Relaxed structures: SrCaZrTiO6

A uniaxial stress strained SrCaZrTiO6 along [110]. Positive strain is tensile. The atoms and the rest of the lattice relaxed, so that the only stress is the imposed one.

SrCaZrTiO6 (P4/n), -2.4% uniaxial strain along [110], relaxed in PBE (VASP):
{"group": "P2/c", "cell": {"a": 5.553, "b": 8.172, "c": 7.757, "beta": 134.1}, "sites": [["Ca", "2f", 0.5, 0.0015, 0.25], ["O", "2e", 0, 0.0062, 0.25], ["O", "2e", 0, 0.4935, 0.25], ["O", "4g", 0.1239, 0.2428, 0.0701], ["O", "4g", 0.4851, 0.2421, 0.5519], ["Sr", "2f", 0.5, 0.499, 0.25], ["Ti", "2e", 0, 0.2441, 0.25], ["Zr", "2e", 0, 0.2473, 0.75]]}

SrCaZrTiO6 (P4/n), -1.2% uniaxial strain along [110], relaxed in PBE (VASP):
{"group": "P2/c", "cell": {"a": 5.587, "b": 8.147, "c": 7.853, "beta": 134.55}, "sites": [["Ca", "2f", 0.5, 0.0007, 0.25], ["O", "2e", 0, 0.0065, 0.25], ["O", "2e", 0, 0.4933, 0.25], ["O", "4g", 0.1192, 0.2428, 0.0674], ["O", "4g", 0.4851, 0.2424, 0.5509], ["Sr", "2f", 0.5, 0.4995, 0.25], ["Ti", "2e", 0, 0.2444, 0.25], ["Zr", "2e", 0, 0.2472, 0.75]]}

SrCaZrTiO6 (P4/n), +1.2% uniaxial strain along [110], relaxed in PBE (VASP):
{"group": "P2/c", "cell": {"a": 5.644, "b": 8.097, "c": 7.934, "beta": 134.56}, "sites": [["Ca", "2f", 0.5, 0.0007, 0.25], ["O", "2e", 0, 0.0069, 0.25], ["O", "2e", 0, 0.4928, 0.25], ["O", "4g", 0.1135, 0.2429, 0.0643], ["O", "4g", 0.4859, 0.2425, 0.5487], ["Sr", "2f", 0.5, 0.4995, 0.25], ["Ti", "2e", 0, 0.2448, 0.25], ["Zr", "2e", 0, 0.2472, 0.75]]}

SrCaZrTiO6 (P4/n), +2.4% uniaxial strain along [110], relaxed in PBE (VASP):
{"group": "P2/c", "cell": {"a": 5.669, "b": 8.073, "c": 7.92, "beta": 134.12}, "sites": [["Ca", "2f", 0.5, 0.0014, 0.25], ["O", "2e", 0, 0.0072, 0.25], ["O", "2e", 0, 0.4925, 0.25], ["O", "4g", 0.1122, 0.2432, 0.0637], ["O", "4g", 0.4869, 0.2424, 0.5476], ["Sr", "2f", 0.5, 0.499, 0.25], ["Ti", "2e", 0, 0.245, 0.25], ["Zr", "2e", 0, 0.2472, 0.75]]}

SrCaZrTiO6 (P4/n), +2.4% uniaxial strain along [110], other dimensions held, relaxed in PBE (VASP):
{"group": "P2/c", "cell": {"a": 5.688, "b": 8.121, "c": 7.948, "beta": 134.32}, "sites": [["Ca", "2f", 0.5, 0.0009, 0.25], ["O", "2e", 0, 0.0071, 0.25], ["O", "2e", 0, 0.4928, 0.25], ["O", "4g", 0.1108, 0.2432, 0.0631], ["O", "4g", 0.4869, 0.2424, 0.5473], ["Sr", "2f", 0.5, 0.4993, 0.25], ["Ti", "2e", 0, 0.2447, 0.25], ["Zr", "2e", 0, 0.2472, 0.75]]}
